Relaxed structures: TiSe2

In TiSe2, one Ti atom in 9 was replaced by Ca or Ir. All runs used one cell of 27 atoms, in which the atoms and the lattice relaxed.

Ca substituting for Ti in TiSe2 (P-3m1), 1 in 9, relaxed in r2SCAN+rVV10:
{"group": "R-3m", "cell": {"a": 10.837, "c": 17.948}, "sites": [["Ca", "3a", 0, 0, 0], ["Se", "18h", 0.0875, 0.5437, 0.5804], ["Se", "18h", 0.1099, 0.2197, 0.2507], ["Se", "18h", 0.111, 0.222, 0.5824], ["Ti", "6c", 0, 0, 0.3345], ["Ti", "18f", 0, 0.3338, 0]]}

Ca substituting for Ti in TiSe2 (P-3m1), 1 in 9, relaxed in rVV10:
{"group": "R-3m", "cell": {"a": 10.962, "c": 18.001}, "sites": [["Ca", "3a", 0, 0, 0], ["Se", "18h", 0.0881, 0.544, 0.5793], ["Se", "18h", 0.11, 0.22, 0.2495], ["Se", "18h", 0.111, 0.2219, 0.5813], ["Ti", "6c", 0, 0, 0.3342], ["Ti", "18f", 0, 0.3336, 0]]}

Ir substituting for Ti in TiSe2 (P-3m1), 1 in 9, relaxed in r2SCAN+rVV10:
27
Lattice="5.2661 3.0408 -6.1086 5.2721 -3.0448 6.1113 0.0004 -6.0872 -6.1105" pbc="T T T"
Se 5.282 0.935 -7.761
Se 1.705 -5.09 -7.642
Se 5.224 -5.079 -7.608
Se 3.501 -2.012 -7.644
Se 7.015 -2.035 -7.629
Se 8.874 -5.162 -7.499
Ti 3.326 -6.075 -6.081
Ti 6.932 -6.06 -6.083
Ti 5.238 -3.017 -6.121
Ti 8.744 -3.005 -6.094
Ti 6.944 0.115 -6.095
Ir 5.387 2.806 -6.095
Se 3.472 -4.04 -4.569
Se 6.987 -4.039 -4.555
Se 5.248 -0.989 -4.57
Se 5.252 -5.041 -1.523
Se 3.48 -2.011 -1.51
Se 7.01 -1.999 -1.511
Ti 7.032 -6.005 0.005
Ti 5.244 -3.016 0.041
Ti 8.847 -2.887 0.001
Se 5.281 -7.237 1.42
Se 3.502 -4.063 1.549
Se 7.034 -4.034 1.529
Se 5.239 -1.008 1.563
Se 8.802 -0.994 1.564
Se 1.796 -1.077 1.679

Ir substituting for Ti in TiSe2 (P-3m1), 1 in 9, relaxed in rVV10:
27
Lattice="5.3363 3.0808 -6.0816 5.3468 -3.0832 6.0888 -0.0032 -6.1722 -6.089" pbc="T T T"
Se 5.356 0.918 -7.776
Se 1.736 -5.154 -7.643
Se 5.285 -5.147 -7.61
Se 7.106 -2.071 -7.631
Se 3.551 -2.043 -7.649
Se 8.991 -5.234 -7.473
Ti 3.352 -6.158 -6.055
Ti 6.982 -6.143 -6.062
Ti 5.309 -3.049 -6.09
Ti 8.851 -3.032 -6.068
Ti 7.032 0.123 -6.068
Ir 5.478 2.815 -6.068
Se 3.516 -4.098 -4.524
Se 7.076 -4.096 -4.509
Se 5.321 -1.006 -4.522
Se 5.327 -5.106 -1.545
Se 3.528 -2.042 -1.532
Se 7.108 -2.024 -1.529
Ti 7.144 -6.051 0.009
Ti 5.304 -3.054 0.036
Ti 8.974 -2.91 0.001
Se 5.354 -7.334 1.42
Se 3.558 -4.119 1.577
Se 7.132 -4.081 1.556
Se 5.311 -1.027 1.595
Se 8.913 -1.011 1.588
Se 1.845 -1.11 1.723
